Ti2CoPd2Si4 (P-3m1)

This crystal was modelled from Ti2CoNi2Si4 (P-3m1; itself made from NiSi2 by substitution) by replacing Ni by Pd.

How was it computed?
Our DFT code relaxed the cell in r2SCAN, with our DFT code's soft PAW datasets, plane waves to 500 eV, Gaussian smearing of 0.1 eV. A copy was also relaxed with PBEsol (our DFT code) and the machine-learned potential MACE-MPA-0.

Computing times, on virtual CPUs of a shared AMD EPYC server
Method | k-points | One run
r2SCAN (our DFT code) | 9×9×3 | 46 s on 1 CPU
PBEsol (our DFT code) | 9×9×3 | 18 s on 1 CPU
MVS (VASP) | 9×9×3 | not given
r2SCAN+rVV10 (our DFT code) | 9×9×3 | 22 s on 1 CPU
MACE-MPA-0 | n/a | under 1 s on 1 CPU
One run is the wall time to compute the 9-atom cell from scratch, at fixed geometry with those k-points, plus any analysis of its bands, orbitals and charges, which differs between methods.

The properties listed below are for a state with no moment on Co. The density of states is a broadened average over interpolated bands, and can be 20% or more from the value at the Fermi level itself.

Where are the atoms?
data_Ti2CoPd2Si4
_symmetry_space_group_name_H-M 'P-3m1'
_symmetry_Int_Tables_number 164
_cell_length_a 4.025
_cell_length_b 4.025
_cell_length_c 9.885
_cell_angle_alpha 90
_cell_angle_beta 90
_cell_angle_gamma 120
loop_
_atom_site_label
_atom_site_fract_x
_atom_site_fract_y
_atom_site_fract_z
Si1 0.3333 0.6667 0.0711
Si2 0.6667 0.3333 0.4162
Ti1 0 0 0.237
Co1 0 0 0
Pd1 0.3333 0.6667 0.3351

What is known of its stability?
At 0 K, PBEsol finds no imaginary vibration at the zone centre, though MACE-MPA-0 finds almost no stiffness against one strain.

What does the calculation predict?
Property | Method and value
Formation energy (eV/atom) | r2SCAN gives −0.439, PBEsol gives −0.510, MACE-MPA-0 gives −0.447
Volume per atom (Å³) | r2SCAN gives 15.41, PBEsol gives 15.22, MACE-MPA-0 gives 15.79
Bulk modulus (GPa) | r2SCAN gives 157, PBEsol gives 159
Density of states at E_F (states/eV per atom) | r2SCAN gives 0.58, PBEsol gives 0.59
Shear modulus (GPa) | r2SCAN gives 24, PBEsol gives 20

It has no band gap in r2SCAN, and the states at the Fermi level are mainly Ti d and Si p.